Relaxed structures: Na2SrGeS4

In Na2SrGeS4, every Ge atom was replaced by Si, Sn or Pb. Each began in the structure of Na2SrGeS4, and the atoms and the lattice relaxed within its symmetry.

Na2SrSiS4 (I-42m), relaxed in PBEsol (Quantum ESPRESSO):
{"group": "I-42m", "cell": {"a": 7.091, "c": 7.329}, "sites": [["Na", "4d", 0, 0.5, 0.25], ["S", "8i", 0.1757, 0.1757, 0.6653], ["Si", "2b", 0, 0, 0.5], ["Sr", "2a", 0, 0, 0]]}

Na2SrSnS4 (I-42m), relaxed in r2SCAN (VASP):
{"group": "I-42m", "cell": {"a": 7.286, "c": 7.652}, "sites": [["Na", "4d", 0, 0.5, 0.25], ["S", "8i", 0.19, 0.19, 0.6813], ["Sn", "2b", 0, 0, 0.5], ["Sr", "2a", 0, 0, 0]]}

Na2SrSnS4 (I-42m), relaxed in PBEsol (Quantum ESPRESSO):
{"group": "I-42m", "cell": {"a": 7.295, "c": 7.491}, "sites": [["Na", "4d", 0, 0.5, 0.25], ["S", "8i", 0.1893, 0.1893, 0.6867], ["Sn", "2b", 0, 0, 0.5], ["Sr", "2a", 0, 0, 0]]}

Na2SrPbS4 (I-42m), relaxed in PBEsol (Quantum ESPRESSO):
{"group": "I-42m", "cell": {"a": 7.357, "c": 7.525}, "sites": [["Na", "4d", 0, 0.5, 0.25], ["Pb", "2b", 0, 0, 0.5], ["S", "8i", 0.194, 0.194, 0.695], ["Sr", "2a", 0, 0, 0]]}

Na2SrPbS4 (I-42m), held on the lattice of Na2SrGeS4, relaxed in r2SCAN (VASP):
{"group": "I-42m", "cell": {"a": 7.151, "c": 7.509}, "sites": [["Na", "4d", 0, 0.5, 0.25], ["Pb", "2b", 0, 0, 0.5], ["S", "8i", 0.2023, 0.2023, 0.6858], ["Sr", "2a", 0, 0, 0]]}

Na2SrPbS4 (I-42m), held on the lattice of Na2SrGeS4, relaxed in PBEsol (Quantum ESPRESSO):
{"group": "I-42m", "cell": {"a": 7.162, "c": 7.367}, "sites": [["Na", "4d", 0, 0.5, 0.25], ["Pb", "2b", 0, 0, 0.5], ["S", "8i", 0.2011, 0.2011, 0.6915], ["Sr", "2a", 0, 0, 0]]}
